Crystal record: AuCuIn (P3m1)

The starting structure is that of Au (Im-3m), with 1/3 of the Au replaced by Cu and 1/3 of the Au replaced by In in one ordered arrangement.

Method
GPAW relaxed the cell in PBE, with GPAW's PBE PAW data sets, plane waves to 600 eV, Gaussian smearing of 0.1 eV. A copy was also relaxed with the machine-learned potential MACE-MPA-0.

Computing times, on virtual CPUs of a shared server
Method | k-points | One run
PBE (GPAW) | 9×9×11 | 2.3 min on 2 CPUs
r2SCAN (VASP) | 9×9×11 | not given
MACE-MPA-0 | n/a | under 1 s on 1 CPU
One run is the wall time to compute the 3-atom cell from scratch, at fixed geometry with those k-points, plus any analysis of its bands, orbitals and charges, which differs between methods.

A machine-learned potential finds that this structure, once disturbed, distorts and gains at least 61 meV per atom. The density of states is a broadened average over interpolated bands, and can be 20% or more from the value at the Fermi level itself. The Fermi velocity is from interpolated bands, which at times puts it 10 to 20% too low.

Structure
The crystal is trigonal, P3m1 (No. 156), with a = 4.483 Å, c = 3.112 Å. Its sites are Cu 1c (2/3, 1/3, 0.730); In 1b (1/3, 2/3, 0.349); Au 1a (0, 0, 0.921).

Stability
At 0 K, MACE-MPA-0 finds almost no stiffness against one strain.

Properties
Property | Method and value
Formation energy (eV/atom) | PBE gives 0.001, MACE-MPA-0 gives 0.012
Volume per atom (Å³) | PBE gives 18.05, MACE-MPA-0 gives 18.08
Density of states at E_F (states/eV per atom) | PBE gives 0.32
Mean Fermi velocity (10⁵ m/s) | PBE gives 9.9

It has no band gap in PBE.